Relaxed structures: NaInSe2

In NaInSe2, a fraction x of the Se atoms was replaced by S. Every composition used one cell of 12 atoms with 6 of these sites, and the atoms and the lattice relaxed.

NaInSe2 (P-3m1), relaxed in SOGGA11 (VASP):
{"group": "P-3m1", "cell": {"a": 4.005, "c": 7.243}, "sites": [["In", "1b", 0, 0, 0.5], ["Na", "1a", 0, 0, 0], ["Se", "2d", "1/3", "2/3", 0.2849]]}

Na3In3Se4S2 (C2/m), relaxed in PBEsol (our DFT code):
{"group": "C2/m", "cell": {"a": 6.746, "b": 11.708, "c": 6.952, "beta": 90.19}, "sites": [["In", "2c", 0, 0, 0.5], ["In", "4h", 0, 0.3399, 0.5], ["Na", "2a", 0, 0, 0], ["Na", "4g", 0, 0.3436, 0], ["S", "4i", 0.167, 0.5, 0.2882], ["Se", "8j", 0.1655, 0.1675, 0.2767]]}

Na3In3Se4S2 (C2/m), relaxed in SOGGA11 (VASP):
{"group": "C2/m", "cell": {"a": 6.841, "b": 11.853, "c": 7.151, "beta": 90.09}, "sites": [["In", "2c", 0, 0, 0.5], ["In", "4h", 0, 0.3401, 0.5], ["Na", "2a", 0, 0, 0], ["Na", "4g", 0, 0.3403, 0], ["S", "4i", 0.1675, 0.5, 0.2924], ["Se", "8j", 0.1656, 0.1676, 0.2822]]}

Na3In3Se2S4 (C2/m), relaxed in PBEsol (our DFT code):
{"group": "C2/m", "cell": {"a": 6.643, "b": 11.527, "c": 6.857, "beta": 90.22}, "sites": [["In", "2d", 0, 0.5, 0.5], ["In", "4h", 0, 0.1728, 0.5], ["Na", "2b", 0, 0.5, 0], ["Na", "4g", 0, 0.1776, 0], ["S", "8j", 0.1668, 0.3339, 0.2853], ["Se", "4i", 0.164, 0, 0.2732]]}

Na3In3Se2S4 (C2/m), relaxed in SOGGA11 (VASP):
{"group": "C2/m", "cell": {"a": 6.741, "b": 11.688, "c": 7.059, "beta": 90.11}, "sites": [["In", "2d", 0, 0.5, 0.5], ["In", "4h", 0, 0.1732, 0.5], ["Na", "2b", 0, 0.5, 0], ["Na", "4g", 0, 0.1741, 0], ["S", "8j", 0.1671, 0.334, 0.2895], ["Se", "4i", 0.1643, 0, 0.2793]]}

Na3In3Se2S4 (C2/m), relaxed in r2SCAN+rVV10 (our DFT code):
{"group": "C2/m", "cell": {"a": 6.65, "b": 11.534, "c": 6.822, "beta": 90.18}, "sites": [["In", "2d", 0, 0.5, 0.5], ["In", "4h", 0, 0.1724, 0.5], ["Na", "2b", 0, 0.5, 0], ["Na", "4g", 0, 0.1772, 0], ["S", "8j", 0.1668, 0.3338, 0.2832], ["Se", "4i", 0.1644, 0, 0.2711]]}

Na3In3SeS5 (P31m), relaxed in PBEsol (our DFT code):
{"group": "P31m", "cell": {"a": 6.596, "c": 6.811}, "sites": [["In", "3c", 0, 0.3393, 0.5026], ["Na", "3c", 0, 0.3442, 0.9975], ["S", "2b", "1/3", "2/3", 0.2856], ["S", "3c", 0, 0.6679, 0.7184], ["Se", "1a", 0, 0, 0.2733]]}

Na3In3SeS5 (P31m), relaxed in SOGGA11 (VASP):
{"group": "P31m", "cell": {"a": 6.692, "c": 7.008}, "sites": [["In", "3c", 0, 0.6604, 0.4971], ["Na", "3c", 0, 0.6569, 0.0047], ["S", "2b", "1/3", "2/3", 0.7093], ["S", "3c", 0, 0.3319, 0.2852], ["Se", "1a", 0, 0, 0.7203]]}

NaInS2 (P-3m1), relaxed in SOGGA11 (VASP):
{"group": "P-3m1", "cell": {"a": 3.836, "c": 6.95}, "sites": [["In", "1b", 0, 0, 0.5], ["Na", "1a", 0, 0, 0], ["S", "2d", "1/3", "2/3", 0.2862]]}
